Relaxed structures: La2O3

In La2O3, a fraction x of the La atoms was replaced by Ga. Every composition used one cell of 20 atoms with 8 of these sites, and the atoms and the lattice relaxed.

La2O3 (Pbcn), relaxed in PBEsol (our DFT code):
{"group": "Pbcn", "cell": {"a": 8.842, "b": 6.144, "c": 6.184}, "sites": [["La", "8d", 0.1171, 0.248, 0.0255], ["O", "4c", 0, 0.0376, 0.75], ["O", "8d", 0.1448, 0.3909, 0.3976]]}

La7GaO12 (P1), relaxed in r2SCAN (our DFT code):
20
Lattice="9.099 -0.073 0.1601 -0.0513 5.9325 -0.0331 0.112 -0.0332 5.9697" pbc="T T T"
Ga 1.224 1.311 0.083
La 3.101 4.178 0.318
O 6.013 5.13 0.712
O 7.497 2.263 0.835
O 0.385 5.864 1.253
O 1.384 2.54 1.695
O 4.382 2.723 1.694
O 3.28 5.276 2.607
La 8.162 1.46 2.947
La 5.571 4.397 2.989
La 1.112 4.501 3.12
La 3.169 1.578 3.317
O 6.094 0.697 3.731
O 7.88 3.744 3.652
O 0.475 0.372 4.51
O 4.477 3.108 4.662
O 1.458 2.964 4.951
O 3.095 0.576 5.686
La 5.57 1.345 6.027
La 8.169 4.306 6.02

Ga2O3 (Pbcn), relaxed in PBEsol (our DFT code):
{"group": "Pbcn", "cell": {"a": 7.355, "b": 5.013, "c": 5.122}, "sites": [["Ga", "8d", 0.114, 0.2475, 0.0284], ["O", "4c", 0, 0.0467, 0.75], ["O", "8d", 0.1532, 0.3919, 0.3974]]}

Ga2O3 (Pbcn), relaxed in r2SCAN-L (VASP):
{"group": "Pbcn", "cell": {"a": 7.389, "b": 5.022, "c": 5.141}, "sites": [["Ga", "8d", 0.114, 0.2468, 0.0291], ["O", "4c", 0, 0.0469, 0.75], ["O", "8d", 0.1534, 0.3923, 0.3976]]}
